Crystal record: YLiSSe (Cmm2)

YLiSSe was derived from YAgSSe (P21) by relaxing it anew from a structure of space group Cmm2, then replacing Ag by Li.

Structure relaxed by HSE06 in our DFT code. Also run on that structure: G0W0@PBEsol (VASP). Relaxed separately: r2SCAN (our DFT code).

Computing times, on virtual CPUs of a shared Intel Xeon server
Method | k-points | One run
HSE06 (our DFT code) | 4×4×7 | 1.9 min on 2 CPUs
r2SCAN (our DFT code) | 4×4×7 | 83 s on 1 CPU
r2SCAN+SOC (our DFT code) | 4×4×7 | 81 s on 2 CPUs
DD-r2SCANH (our DFT code) | 3×3×4 | 2.1 min on 1 CPU
G0W0@PBEsol (VASP) | 2×2×4 | not given
evGW0@PBEsol (VASP) | 2×2×4 | not given
One run is the wall time to compute the 8-atom cell from scratch, at fixed geometry with those k-points, plus any analysis of its bands, orbitals and charges, which differs between methods. One run of DD-r2SCANH (our DFT code) leaves out the run for its permittivity.

The G0W0@PBEsol gap is rough, as its basis and k-mesh aren't fully converged. The formation energy's elemental references include the S8 molecule.

data_YLiSSe
_symmetry_space_group_name_H-M 'Cmm2'
_symmetry_Int_Tables_number 35
_cell_length_a 9.094
_cell_length_b 9.704
_cell_length_c 4.075
_cell_angle_alpha 90
_cell_angle_beta 90
_cell_angle_gamma 90
loop_
_atom_site_label
_atom_site_fract_x
_atom_site_fract_y
_atom_site_fract_z
S1 0.2987 0 0.8191
Se1 0 0.2056 0.2805
Y1 0 0 0.7781
Y2 0 0.5 0.3211
Li1 0.25 0.25 0.9705

Li has 2 S at 2.54 and 2 Se at 2.64 Å.

Property | Method and value
Band gap (eV) | HSE06 gives 2.87, G0W0@PBEsol gives 3.18, r2SCAN gives 2.39
Formation energy (eV/atom) | HSE06 gives −1.958, r2SCAN gives −2.020
Volume per atom (Å³) | HSE06 gives 22.48, r2SCAN gives 22.60
Harmonic-mean electron mass (m_e) | r2SCAN gives 0.518
Harmonic-mean hole mass (m_e) | r2SCAN gives 0.49
Highest TO phonon at Γ (cm⁻¹) | HSE06 gives 367, r2SCAN gives 364

In HSE06 the gap is direct. The self-consistent evGW0@PBEsol in the program VASP gives a band gap of 3.36 eV.

At 0 K, HSE06 finds no imaginary vibration at the zone centre, though PBEsol in our DFT code finds a vibration that is very soft or unstable.